Computed properties of Pb5Bi2O2 (P4/mmm)

This crystal was built from Ba5Bi2O2 (P4/mmm) by replacing Ba by Pb.

VASP relaxed the cell in r2SCAN, with PBE PAW potentials (O, Pb_d, Bi_d), a 520 eV cutoff, Gaussian smearing of 0.1 eV. A copy was also relaxed with PBEsol (VASP), the machine-learned potential SevenNet-0 and SCAN (VASP).

Computing times, on virtual CPUs of a shared Intel Xeon server
Method | k-points | One run
r2SCAN (VASP) | 6×6×3 | not given
r2SCAN (GPAW) | 6×6×3 | 15 min on 8 CPUs
PBEsol (VASP) | 6×6×3 | not given
SCAN (VASP) | 6×6×3 | not given
MS-B86bl (VASP) | 6×6×3 | not given
HSE06 (VASP) | 6×6×4 | not given
SevenNet-0 | n/a | under 1 s on 1 CPU
One run is the wall time to compute the 9-atom cell from scratch, at fixed geometry with those k-points, plus any analysis of its bands, orbitals and charges, which differs between methods. HSE06 (VASP) takes its exact exchange from every second k-point along each axis.

A machine-learned potential finds that this structure, once disturbed, distorts and gains at least 5 meV per atom. The density of states is a broadened average over interpolated bands, and can be 20% or more from the value at the Fermi level itself.

The crystal is tetragonal (P4/mmm). Its primitive cell in fractional coordinates:
a, b, c = 4.996, 4.996, 9.793 Å; α, β, γ = 90°, 90°, 90°
O 0 0 0.255
O 0 0 0.745
Pb 0 0 0
Pb 0 0.5 0.2769
Pb 0 0.5 0.7231
Pb 0.5 0 0.2769
Pb 0.5 0 0.7231
Bi 0.5 0.5 0
Bi 0.5 0.5 0.5

Method | Formation energy (eV/atom) | Volume per atom (Å³) | Density of states at E_F (states/eV per atom)
r2SCAN | −0.433 | 27.15 | 0.05
PBEsol | −0.400 | 26.24 | 0.09
SevenNet-0 | −0.328 | 28.89 | n/a
SCAN | −0.435 | 26.56 | 0.06

It has no band gap in r2SCAN, and the states at the Fermi level are mainly Bi p and Pb p. It has none in HSE06 either.

At 0 K, PBEsol finds a vibration that is very soft or unstable.